Computed properties of Sc3Ir2Au (P4/mmm)

This crystal was derived from Sc3Ir2Rh (P4/mmm) by replacing Rh by Au.

How was it computed?
We optimised the atoms and lattice with plane-wave r2SCAN in our DFT code, keeping the symmetry. For comparison we relaxed it with PBEsol (our DFT code).

Computing times, on virtual CPUs of a shared AMD EPYC server
Method | k-points | One run
r2SCAN (our DFT code) | 11×11×4 | 31 s on 1 CPU
PBEsol (our DFT code) | 11×11×4 | 23 s on 1 CPU
SCAN+rVV10 (VASP) | 11×11×4 | not given
r2SCAN+SOC (our DFT code) | 11×11×4 | 47 s on 2 CPUs
HSE06 (our DFT code) | 9×9×3 | 30 s on 4 CPUs
One run is the wall time to compute the 6-atom cell from scratch, at fixed geometry with those k-points, plus any analysis of its bands, orbitals and charges, which differs between methods.

The plasma energy is the unscreened one, from the bands' slopes on the Fermi surface, which was sampled on a fine grid of its own, and not on the k-mesh. It is not the plasmon's energy, which is shifted by transitions between bands. Among metals that have been measured, Drude fits to optical data mostly come within 10% of such values for simple and noble metals. They are up to about 40% lower for transition metals and their compounds, and lower still for strongly correlated ones. The mean over directions is a root mean square. Spin-orbit coupling can matter with Au and Ir: in tests on metals with 5d elements, it lowered the plasma energy by 5% typically and 17% at most. The resistivity is only the part that phonons cause in a perfect, ordered crystal, by the Boltzmann equation with harmonic phonons and no thermal expansion. In tests, half of 74 compounds measured 1.1 to 2 times r2SCAN's value, or 1.2 to 2.1 times PBEsol's, in part from their defects. A quarter measured more, carbides often several times as much, and a few about a third less than was computed. Spin-orbit coupling is left out, and can matter with Au or Ir: in tests with Ta, W, Re, Ir and Pt, leaving it out put the resistivity 4 to 36% low. The mean over directions is the inverse of the mean conductivity, and is near a polycrystal's value.

Where are the atoms?
Tetragonal, P4/mmm (No. 123), with a = 3.175 Å, c = 10.426 Å
Sc 1a (0, 0, 0), 2g (0, 0, 0.3165)
Au 1d (1/2, 1/2, 1/2)
Ir 2h (1/2, 1/2, 0.1611)

What is known of its stability?
At 0 K, r2SCAN finds no imaginary vibration in a supercell of 192 atoms.

What does the calculation predict?
Property | Method and value
Formation energy (eV/atom) | r2SCAN gives −1.057, PBEsol gives −0.952
Volume per atom (Å³) | r2SCAN gives 17.52, PBEsol gives 17.13
Resistivity from phonons at 300 K (mean over directions), in μΩ cm | r2SCAN gives 15.7, PBEsol gives 15.3
Drude plasma energy (mean over directions), in eV | r2SCAN gives 4.95, PBEsol gives 4.93

It has no band gap in r2SCAN. It has none in HSE06 either.